Relaxed structures: Sn3P4

Biaxial strain was applied to Sn3P4 in the (111) plane. Positive strain is tensile. The atoms and the rest of the lattice relaxed, so that the only stress is the imposed one.

Sn3P4 (P-43m), relaxed in HSE06 (VASP):
{"group": "P-43m", "cell": {"a": 5.592}, "sites": [["P", "4e", 0.2195, 0.2195, 0.2195], ["Sn", "3c", 0, 0.5, 0.5]]}

Sn3P4 (P-43m), relaxed in LDA (VASP):
{"group": "P-43m", "cell": {"a": 5.508}, "sites": [["P", "4e", 0.2097, 0.2097, 0.2097], ["Sn", "3c", 0, 0.5, 0.5]]}

Sn3P4 (P-43m), relaxed in vdW-DF3-opt2 (Quantum ESPRESSO):
{"group": "P-43m", "cell": {"a": 5.585}, "sites": [["P", "4e", 0.2127, 0.2127, 0.2127], ["Sn", "3c", 0, 0.5, 0.5]]}

Sn3P4 (P-43m), -0.8% biaxial strain in the (111) plane, relaxed in HSE06 (VASP):
{"group": "R3m", "cell": {"a": 7.846, "c": 9.716}, "sites": [["P", "3a", 0, 0, 0.2191], ["P", "9b", 0.1882, 0.3764, 0.5931], ["Sn", "9b", 0.1667, 0.3334, 0.3339]]}

Sn3P4 (P-43m), -0.8% biaxial strain in the (111) plane, relaxed in PBEsol (GPAW):
{"group": "R3m", "cell": {"a": 7.757, "c": 9.606}, "sites": [["P", "3a", 0, 0, 0.2105], ["P", "9b", 0.194, 0.3881, 0.5959], ["Sn", "9b", 0.1667, 0.3335, 0.3339]]}

Sn3P4 (P-43m), -0.8% biaxial strain in the (111) plane, relaxed in r2SCAN (VASP):
{"group": "R3m", "cell": {"a": 7.875, "c": 9.753}, "sites": [["P", "3a", 0, 0, 0.2193], ["P", "9b", 0.1881, 0.3761, 0.593], ["Sn", "9b", 0.1667, 0.3334, 0.3339]]}

Sn3P4 (P-43m), +0.8% biaxial strain in the (111) plane, relaxed in HSE06 (VASP):
{"group": "R3m", "cell": {"a": 7.972, "c": 9.658}, "sites": [["P", "3a", 0, 0, 0.7802], ["P", "9b", 0.0382, 0.5191, 0.7394], ["Sn", "9b", 0.1667, 0.3334, 0.3338]]}

Sn3P4 (P-43m), +0.8% biaxial strain in the (111) plane, relaxed in PBEsol (GPAW):
{"group": "R3m", "cell": {"a": 7.882, "c": 9.547}, "sites": [["P", "3a", 0, 0, 0.7888], ["P", "9b", 0.0493, 0.5247, 0.7365], ["Sn", "9b", 0.1668, 0.3335, 0.3339]]}

Sn3P4 (P-43m), +0.8% biaxial strain in the (111) plane, relaxed in r2SCAN (VASP):
{"group": "R3m", "cell": {"a": 8.002, "c": 9.693}, "sites": [["P", "3a", 0, 0, 0.7802], ["P", "9b", 0.0383, 0.5191, 0.7394], ["Sn", "9b", 0.1667, 0.3334, 0.3338]]}

Sn3P4 (P-43m), +1.6% biaxial strain in the (111) plane, relaxed in HSE06 (VASP):
{"group": "R3m", "cell": {"a": 8.035, "c": 9.629}, "sites": [["P", "3a", 0, 0, 0.7801], ["P", "9b", 0.0358, 0.5179, 0.739], ["Sn", "9b", 0.1668, 0.3335, 0.3343]]}

Sn3P4 (P-43m), +1.6% biaxial strain in the (111) plane, relaxed in PBEsol (GPAW):
{"group": "R3m", "cell": {"a": 7.944, "c": 9.515}, "sites": [["P", "3a", 0, 0, 0.7887], ["P", "9b", 0.0465, 0.5233, 0.736], ["Sn", "9b", 0.1668, 0.3337, 0.3344]]}

Sn3P4 (P-43m), +1.6% biaxial strain in the (111) plane, relaxed in r2SCAN (VASP):
{"group": "R3m", "cell": {"a": 8.066, "c": 9.661}, "sites": [["P", "3a", 0, 0, 0.7803], ["P", "9b", 0.0359, 0.518, 0.7389], ["Sn", "9b", 0.1668, 0.3335, 0.3343]]}

Sn3P4 (P-43m), +1.6% biaxial strain in the (111) plane, relaxed in LDA (VASP):
{"group": "R3m", "cell": {"a": 7.914, "c": 9.475}, "sites": [["P", "3a", 0, 0, 0.79], ["P", "9b", 0.0483, 0.5242, 0.7356], ["Sn", "9b", 0.1668, 0.3337, 0.3344]]}

Sn3P4 (P-43m), +1.6% biaxial strain in the (111) plane, relaxed in vdW-DF3-opt2 (Quantum ESPRESSO):
{"group": "R3m", "cell": {"a": 8.024, "c": 9.609}, "sites": [["P", "3a", 0, 0, 0.7871], ["P", "9b", 0.0449, 0.5225, 0.7366], ["Sn", "9b", 0.1668, 0.3335, 0.3344]]}

Sn3P4 (P-43m), +1.6% biaxial strain in the (111) plane, other dimensions held, relaxed in HSE06 (VASP):
{"group": "R3m", "cell": {"a": 8.035, "c": 9.686}, "sites": [["P", "3a", 0, 0, 0.779], ["P", "9b", 0.0356, 0.5178, 0.7396], ["Sn", "9b", 0.1667, 0.3335, 0.334]]}

Sn3P4 (P-43m), +1.6% biaxial strain in the (111) plane, other dimensions held, relaxed in PBEsol (GPAW):
{"group": "R3m", "cell": {"a": 7.944, "c": 9.576}, "sites": [["P", "3a", 0, 0, 0.7875], ["P", "9b", 0.0463, 0.5231, 0.7368], ["Sn", "9b", 0.1668, 0.3336, 0.3341]]}

Sn3P4 (P-43m), +1.6% biaxial strain in the (111) plane, other dimensions held, relaxed in r2SCAN (VASP):
{"group": "R3m", "cell": {"a": 8.066, "c": 9.723}, "sites": [["P", "3a", 0, 0, 0.7792], ["P", "9b", 0.0358, 0.5179, 0.7396], ["Sn", "9b", 0.1667, 0.3335, 0.334]]}
